Relaxed structures: Nb2V2C3

Films of Nb2V2C3 were cut with (001) or (110) faces. Each has the bulk's composition, and bare surfaces. Indices refer to the conventional cell of the ordered crystal (C2/m). The in-plane lattice was held at the bulk's, and all atoms relaxed.

The (110) surface of Nb2V2C3 (C2/m), 8.7 Å film, relaxed in r2SCAN:
21
Lattice="5.2183 -0.0193 0 -1.4663 5.2138 0 0 0 21.062" pbc="T T F"
Nb -0.459 4.527 6.635
C 3.129 3.378 6.914
V 1.477 2.32 7.34
C 0.055 0.913 7.501
V 2.363 4.787 8.067
C 0.59 3.77 8.309
Nb 4.134 2.374 8.667
Nb 1.13 0.256 9.441
C 3.15 4.157 9.796
V 1.371 3.207 10.087
C -0.007 1.811 10.531
V 3.834 0.396 10.975
C 0.588 4.66 11.266
Nb 4.075 3.347 11.621
Nb 1.071 1.229 12.395
C 3.148 5.047 12.753
V 1.376 4.03 12.995
C -0.068 2.71 13.561
V 3.728 1.283 13.722
C 2.076 0.225 14.148
Nb -1.021 4.309 14.427

The (110) surface of Nb2V2C3 (C2/m), 8.7 Å film, relaxed in PBEsol:
21
Lattice="5.1849 0 0 -1.4378 5.1747 0 0 0 21.062" pbc="T T F"
Nb -0.422 4.506 6.662
C 3.13 3.375 6.924
V 1.518 2.279 7.391
C 0.056 0.911 7.519
V 2.358 4.771 8.072
C 0.605 3.751 8.327
Nb 4.124 2.397 8.687
Nb 1.109 0.251 9.452
C 3.144 4.144 9.795
V 1.383 3.188 10.083
C 0 1.799 10.531
V 3.802 0.411 10.979
C 0.603 4.63 11.267
Nb 4.076 3.348 11.61
Nb 1.061 1.202 12.375
C 3.142 5.023 12.735
V 1.389 4.003 12.99
C -0.056 2.688 13.543
V 3.666 1.32 13.671
C 2.055 0.224 14.138
Nb -1.016 4.268 14.4
